Relaxed structures: C6H16O4P2

Hydrostatic pressure was applied to C6H16O4P2. The atoms and the lattice relaxed at each pressure.

C6H16O4P2 (P-1), relaxed in HSE06+D3 (VASP):
{"group": "P-1", "cell": {"a": 4.937, "b": 6.239, "c": 8.82, "alpha": 99.77, "beta": 98.91, "gamma": 109.73}, "sites": [["C", "2i", 0.1452, 0.4152, 0.2972], ["C", "2i", 0.3833, 0.7768, 0.1453], ["C", "2i", 0.3883, 0.8745, 0.4767], ["H", "2i", 0.0548, 0.5465, 0.7322], ["H", "2i", 0.0582, 0.2384, 0.0745], ["H", "2i", 0.1119, 0.9463, 0.1608], ["H", "2i", 0.1498, 0.3629, 0.4093], ["H", "2i", 0.1638, 0.8675, 0.4357], ["H", "2i", 0.3863, 0.7964, 0.5789], ["H", "2i", 0.3954, 0.6501, 0.047], ["H", "2i", 0.4448, 0.0543, 0.8492], ["O", "2i", 0.0977, 0.7874, 0.1124], ["O", "2i", 0.1436, 0.2276, 0.1806], ["P", "2i", 0.479, 0.682, 0.3269]]}

C6H16O4P2 (P-1), relaxed in r2SCAN+D3(BJ) (our DFT code):
{"group": "P-1", "cell": {"a": 4.912, "b": 6.226, "c": 8.772, "alpha": 99.54, "beta": 98.96, "gamma": 110.02}, "sites": [["C", "2i", 0.1456, 0.4115, 0.2983], ["C", "2i", 0.3785, 0.7733, 0.1434], ["C", "2i", 0.3887, 0.8731, 0.4773], ["H", "2i", 0.0551, 0.5508, 0.7337], ["H", "2i", 0.0639, 0.2357, 0.0761], ["H", "2i", 0.0992, 0.9338, 0.1628], ["H", "2i", 0.1484, 0.3604, 0.4116], ["H", "2i", 0.1617, 0.8629, 0.4352], ["H", "2i", 0.3883, 0.7962, 0.5808], ["H", "2i", 0.3909, 0.6475, 0.0443], ["H", "2i", 0.4539, 0.0546, 0.8523], ["O", "2i", 0.0858, 0.7762, 0.1119], ["O", "2i", 0.1456, 0.2218, 0.1827], ["P", "2i", 0.4831, 0.6809, 0.3273]]}

C6H16O4P2 (P-1), at 2 GPa, relaxed in HSE06+D3 (VASP):
{"group": "P-1", "cell": {"a": 4.695, "b": 6.172, "c": 8.342, "alpha": 99.92, "beta": 96.01, "gamma": 108.98}, "sites": [["C", "2i", 0.1523, 0.4175, 0.3036], ["C", "2i", 0.3888, 0.8747, 0.4808], ["C", "2i", 0.3953, 0.7743, 0.1348], ["H", "2i", 0.0553, 0.542, 0.7245], ["H", "2i", 0.0638, 0.2348, 0.0737], ["H", "2i", 0.1138, 0.9486, 0.1634], ["H", "2i", 0.1547, 0.8659, 0.4418], ["H", "2i", 0.1551, 0.369, 0.4234], ["H", "2i", 0.3889, 0.801, 0.5909], ["H", "2i", 0.4091, 0.6471, 0.0301], ["H", "2i", 0.4297, 0.0574, 0.8649], ["O", "2i", 0.0989, 0.7885, 0.1106], ["O", "2i", 0.1572, 0.2268, 0.1838], ["P", "2i", 0.4936, 0.6802, 0.3243]]}

C6H16O4P2 (P-1), at 2 GPa, relaxed in rVV10 (our DFT code):
{"group": "P-1", "cell": {"a": 4.68, "b": 6.269, "c": 8.254, "alpha": 100.55, "beta": 95.31, "gamma": 109.28}, "sites": [["C", "2i", 0.1528, 0.4148, 0.3081], ["C", "2i", 0.3804, 0.7646, 0.127], ["C", "2i", 0.3908, 0.8744, 0.483], ["H", "2i", 0.0588, 0.5502, 0.7236], ["H", "2i", 0.0748, 0.2252, 0.0776], ["H", "2i", 0.0891, 0.9285, 0.1704], ["H", "2i", 0.1518, 0.8601, 0.446], ["H", "2i", 0.1587, 0.3765, 0.4326], ["H", "2i", 0.3885, 0.6367, 0.0187], ["H", "2i", 0.3994, 0.8059, 0.5963], ["H", "2i", 0.4499, 0.066, 0.8757], ["O", "2i", 0.0738, 0.7716, 0.1093], ["O", "2i", 0.1588, 0.216, 0.1914], ["P", "2i", 0.4976, 0.6783, 0.3207]]}

C6H16O4P2 (P-1), at 2 GPa, relaxed in r2SCAN+D3(BJ) (our DFT code):
{"group": "P-1", "cell": {"a": 4.683, "b": 6.196, "c": 8.182, "alpha": 100.43, "beta": 95.44, "gamma": 109.02}, "sites": [["C", "2i", 0.1524, 0.4161, 0.3078], ["C", "2i", 0.3822, 0.7662, 0.127], ["C", "2i", 0.3903, 0.8743, 0.4823], ["H", "2i", 0.0556, 0.5454, 0.7239], ["H", "2i", 0.0706, 0.2246, 0.0789], ["H", "2i", 0.0914, 0.9277, 0.1699], ["H", "2i", 0.1542, 0.863, 0.4451], ["H", "2i", 0.1572, 0.3794, 0.4332], ["H", "2i", 0.3944, 0.6398, 0.0186], ["H", "2i", 0.3963, 0.8043, 0.5955], ["H", "2i", 0.4493, 0.0633, 0.8742], ["O", "2i", 0.0794, 0.7728, 0.1074], ["O", "2i", 0.1547, 0.2158, 0.1924], ["P", "2i", 0.4941, 0.6776, 0.3204]]}

C6H16O4P2 (P-1), at 4 GPa, relaxed in HSE06+D3 (VASP):
{"group": "P-1", "cell": {"a": 4.555, "b": 6.12, "c": 8.145, "alpha": 99.77, "beta": 95.9, "gamma": 109.08}, "sites": [["C", "2i", 0.1504, 0.4145, 0.3077], ["C", "2i", 0.3877, 0.8734, 0.482], ["C", "2i", 0.3882, 0.7699, 0.1286], ["H", "2i", 0.0651, 0.5479, 0.7237], ["H", "2i", 0.0711, 0.2273, 0.0766], ["H", "2i", 0.0926, 0.9362, 0.1676], ["H", "2i", 0.1448, 0.8612, 0.443], ["H", "2i", 0.1561, 0.3742, 0.4331], ["H", "2i", 0.3925, 0.8009, 0.5954], ["H", "2i", 0.4028, 0.6428, 0.0212], ["H", "2i", 0.4368, 0.0583, 0.8722], ["O", "2i", 0.0796, 0.7784, 0.1069], ["O", "2i", 0.1569, 0.2175, 0.1912], ["P", "2i", 0.4972, 0.6791, 0.3227]]}

C6H16O4P2 (P-1), at 4 GPa, relaxed in rVV10 (our DFT code):
{"group": "P-1", "cell": {"a": 4.553, "b": 6.176, "c": 8.143, "alpha": 100.03, "beta": 95.37, "gamma": 109.19}, "sites": [["C", "2i", 0.1527, 0.4115, 0.309], ["C", "2i", 0.3874, 0.7653, 0.125], ["C", "2i", 0.3883, 0.8733, 0.4829], ["H", "2i", 0.0652, 0.5542, 0.7251], ["H", "2i", 0.0785, 0.2226, 0.0775], ["H", "2i", 0.0825, 0.9247, 0.1689], ["H", "2i", 0.1434, 0.8586, 0.4435], ["H", "2i", 0.1564, 0.3726, 0.4352], ["H", "2i", 0.3947, 0.8033, 0.5978], ["H", "2i", 0.402, 0.6393, 0.0159], ["H", "2i", 0.4428, 0.0606, 0.8764], ["O", "2i", 0.0702, 0.7672, 0.1058], ["O", "2i", 0.1649, 0.2119, 0.1929], ["P", "2i", 0.4959, 0.3221, 0.678]]}

C6H16O4P2 (P-1), at 4 GPa, relaxed in r2SCAN+D3(BJ) (our DFT code):
{"group": "P-1", "cell": {"a": 4.549, "b": 6.144, "c": 7.976, "alpha": 100.55, "beta": 95.01, "gamma": 108.76}, "sites": [["C", "2i", 0.1504, 0.4145, 0.3108], ["C", "2i", 0.3836, 0.7628, 0.1213], ["C", "2i", 0.3891, 0.8741, 0.4838], ["H", "2i", 0.064, 0.5487, 0.724], ["H", "2i", 0.0736, 0.217, 0.0804], ["H", "2i", 0.0831, 0.9224, 0.1721], ["H", "2i", 0.1461, 0.8619, 0.4469], ["H", "2i", 0.1548, 0.3843, 0.4411], ["H", "2i", 0.3968, 0.6365, 0.0095], ["H", "2i", 0.3982, 0.8071, 0.6011], ["H", "2i", 0.4459, 0.0652, 0.8802], ["O", "2i", 0.0722, 0.7686, 0.1036], ["O", "2i", 0.1565, 0.2095, 0.1979], ["P", "2i", 0.4982, 0.6752, 0.3195]]}

C6H16O4P2 (P-1), at 8 GPa, relaxed in HSE06+D3 (VASP):
{"group": "P-1", "cell": {"a": 4.397, "b": 6.034, "c": 7.762, "alpha": 100.3, "beta": 94.66, "gamma": 108.42}, "sites": [["C", "2i", 0.148, 0.4132, 0.3136], ["C", "2i", 0.3857, 0.7624, 0.1171], ["C", "2i", 0.3862, 0.8737, 0.4847], ["H", "2i", 0.0732, 0.5485, 0.7215], ["H", "2i", 0.0737, 0.2129, 0.0801], ["H", "2i", 0.0741, 0.9216, 0.1741], ["H", "2i", 0.136, 0.8624, 0.4473], ["H", "2i", 0.1546, 0.3872, 0.4487], ["H", "2i", 0.3951, 0.806, 0.6053], ["H", "2i", 0.4028, 0.6364, 0.0023], ["H", "2i", 0.441, 0.0625, 0.8838], ["O", "2i", 0.0659, 0.7678, 0.1008], ["O", "2i", 0.1544, 0.2043, 0.2016], ["P", "2i", 0.4988, 0.3267, 0.6815]]}

C6H16O4P2 (P-1), at 8 GPa, relaxed in rVV10 (our DFT code):
{"group": "P-1", "cell": {"a": 4.415, "b": 6.132, "c": 7.74, "alpha": 100.96, "beta": 94.24, "gamma": 108.52}, "sites": [["C", "2i", 0.1467, 0.4118, 0.3143], ["C", "2i", 0.3825, 0.7577, 0.1126], ["C", "2i", 0.3868, 0.8745, 0.4866], ["H", "2i", 0.0663, 0.9118, 0.1776], ["H", "2i", 0.0764, 0.5555, 0.7253], ["H", "2i", 0.079, 0.2054, 0.0816], ["H", "2i", 0.1357, 0.8622, 0.4498], ["H", "2i", 0.1528, 0.3913, 0.4516], ["H", "2i", 0.3965, 0.6316, 0.9953], ["H", "2i", 0.3999, 0.812, 0.6096], ["H", "2i", 0.4467, 0.0672, 0.8881], ["O", "2i", 0.0569, 0.7599, 0.099], ["O", "2i", 0.1579, 0.1988, 0.2054], ["P", "2i", 0.4969, 0.3286, 0.683]]}
